AuGa2AlP4 (Pm)

AuGa2AlP4 was derived from InGa2AlSb4 (Pm; itself made from AlSb by substitution) by replacing Sb by P, then replacing In by Au.

Method
Structure relaxed by PBE in the program VASP. Relaxed separately: the machine-learned potential PET-OMat-S.

Computing times, on virtual CPUs of a shared server
Method | k-points | One run
PBE (VASP) | 5×9×5 | 2.8 min on 1 CPU
r2SCAN (VASP) | 5×9×5 | 5.6 min on 2 CPUs
PET-OMat-S | n/a | under 1 s on 1 CPU
One run is the wall time to compute the 8-atom cell from scratch, at fixed geometry with those k-points, plus any analysis of its bands, orbitals and charges, which differs between methods.

The density of states is a broadened average over interpolated bands, and can be 20% or more from the value at the Fermi level itself. The formation energy's elemental references include orthorhombic P.

Structure
The crystal is monoclinic (Pm). Its primitive cell in extended XYZ format, in Å:
8
Lattice="0.0098 6.5365 0 0 0 3.852 6.6904 0.0188 0" pbc="T T T"
Al 1.141 0.009 1.926
Ga 4.469 6.544 0
Ga 2.214 3.268 0
Au 5.553 3.209 1.926
P 5.585 0.778 1.926
P 4.46 4.132 0
P 2.234 0.864 0
P 1.14 4.147 1.926

Stability
At 0 K, PET-OMat-S finds no imaginary vibration in a supercell of 64 atoms.

Properties
Property | Method and value
Formation energy (eV/atom) | PBE gives −0.251, PET-OMat-S gives −0.255
Volume per atom (Å³) | PBE gives 21.06, PET-OMat-S gives 21.10
Bulk modulus (GPa) | PET-OMat-S gives 77
Density of states at E_F (states/eV per atom) | PBE gives 0.32

It has no band gap in PBE.